Relaxed structures: SbTe4

Biaxial strain was applied to SbTe4 in the (001) plane. Positive strain is tensile. The atoms and the rest of the lattice relaxed, so that the only stress is the imposed one.

SbTe4 (P4/mcc), unstable to distortion according to a learned potential, relaxed in PBEsol (VASP):
{"group": "P4/mcc", "cell": {"a": 6.34, "c": 7.659}, "sites": [["Sb", "2a", 0, 0, 0.25], ["Te", "8m", 0.1832, 0.3614, 0.5]]}

SbTe4 (P4/mcc), +0.8% biaxial strain in the (001) plane, relaxed in PBEsol (VASP):
{"group": "P4/mcc", "cell": {"a": 6.39, "c": 7.6}, "sites": [["Sb", "2a", 0, 0, 0.25], ["Te", "8m", 0.181, 0.3627, 0.5]]}

SbTe4 (P4/mcc), +1.6% biaxial strain in the (001) plane, relaxed in PBEsol (VASP):
{"group": "P4/mcc", "cell": {"a": 6.441, "c": 7.537}, "sites": [["Sb", "2a", 0, 0, 0.25], ["Te", "8m", 0.1779, 0.3641, 0.5]]}

SbTe4 (P4/mcc), +2.4% biaxial strain in the (001) plane, relaxed in PBEsol (VASP):
{"group": "P4/mcc", "cell": {"a": 6.492, "c": 7.479}, "sites": [["Sb", "2a", 0, 0, 0.25], ["Te", "8m", 0.1739, 0.3652, 0.5]]}

SbTe4 (P4/mcc), +2.4% biaxial strain in the (001) plane, other dimensions held, relaxed in PBEsol (VASP):
{"group": "P4/mcc", "cell": {"a": 6.492, "c": 7.658}, "sites": [["Sb", "2a", 0, 0, 0.25], ["Te", "8m", 0.172, 0.3622, 0.5]]}
